Relaxed structures: NbWS4

In a sheet of NbWS4, a fraction x of the S atoms was replaced by Te. Every composition used one cell of 6 atoms with 4 of these sites, and the atoms and the in-plane lattice relaxed.

A sheet of NbWS4, relaxed in PBEsol (SIESTA):
6
Lattice="5.6258 0 0 0 3.24 0 0 0 16.1519" pbc="T T F"
S 1.899 0 6.506
S 4.654 1.62 6.537
W 3.724 0 8.078
Nb 0.959 1.62 8.078
S 1.899 0 9.65
S 4.654 1.62 9.619

A sheet of NbWTeS3, relaxed in LDA (VASP):
6
Lattice="5.7169 0 0 0 3.1829 0 0 0 16.225" pbc="T T F"
Te 1.955 0 6.146
S 4.748 1.591 6.673
W 3.824 0 8.187
Nb 0.902 1.591 8.219
S 1.924 0 9.704
S 4.724 1.591 9.746

A sheet of NbWTeS3, relaxed in PBEsol (SIESTA):
6
Lattice="5.7702 0 0 0 3.2173 0 0 0 16.225" pbc="T T F"
Te 1.97 0 6.117
S 4.792 1.609 6.67
W 3.863 0 8.192
Nb 0.908 1.609 8.225
S 1.942 0 9.708
S 4.77 1.609 9.762

A sheet of NbWTe2S2, relaxed in LDA (VASP):
6
Lattice="5.7846 0 0 0 3.2713 0 0 0 16.3442" pbc="T T F"
Te 1.978 0 6.15
S 4.787 1.636 6.732
W 3.822 0 8.166
Nb 0.961 1.636 8.189
S 1.937 0 9.658
Te 4.806 1.636 10.137

A sheet of NbWTe2S2, relaxed in PBEsol (SIESTA):
6
Lattice="5.8457 0 0 0 3.3464 0 0 0 16.3442" pbc="T T F"
Te 1.989 0 6.131
S 4.832 1.673 6.751
W 3.865 0 8.168
Nb 0.978 1.673 8.185
S 1.958 0 9.632
Te 4.862 1.673 10.164

A sheet of NbWTe3S, relaxed in LDA (VASP):
6
Lattice="5.9869 0 0 0 3.3286 0 0 0 16.4634" pbc="T T F"
Te 2.072 0 6.233
S 4.93 1.664 6.706
Nb 0.883 1.664 8.149
W 4.056 0 8.167
Te 2.006 0 10.017
Te 4.985 1.664 10.118

A sheet of NbWTe3S, relaxed in PBEsol (SIESTA):
6
Lattice="6.0617 0 0 0 3.4347 0 0 0 16.4634" pbc="T T F"
Te 2.09 0 6.247
S 4.984 1.717 6.708
Nb 0.881 1.717 8.139
W 4.133 0 8.159
Te 2.036 0 9.994
Te 5.045 1.717 10.143

A sheet of NbWTe4, relaxed in LDA (VASP):
6
Lattice="6.0851 0 0 0 3.5118 0 0 0 16.5826" pbc="T T F"
Te 2.042 0 6.378
Te 5.051 1.756 6.526
W 3.945 0 8.291
Nb 1.111 1.756 8.291
Te 5.051 1.756 10.056
Te 2.042 0 10.205

A sheet of NbWTe4, relaxed in PBEsol (SIESTA):
6
Lattice="6.1863 0 0 0 3.5657 0 0 0 16.5826" pbc="T T F"
Te 2.074 0 6.359
Te 5.136 1.783 6.506
W 4.013 0 8.291
Nb 1.129 1.783 8.291
Te 5.136 1.783 10.077
Te 2.074 0 10.223
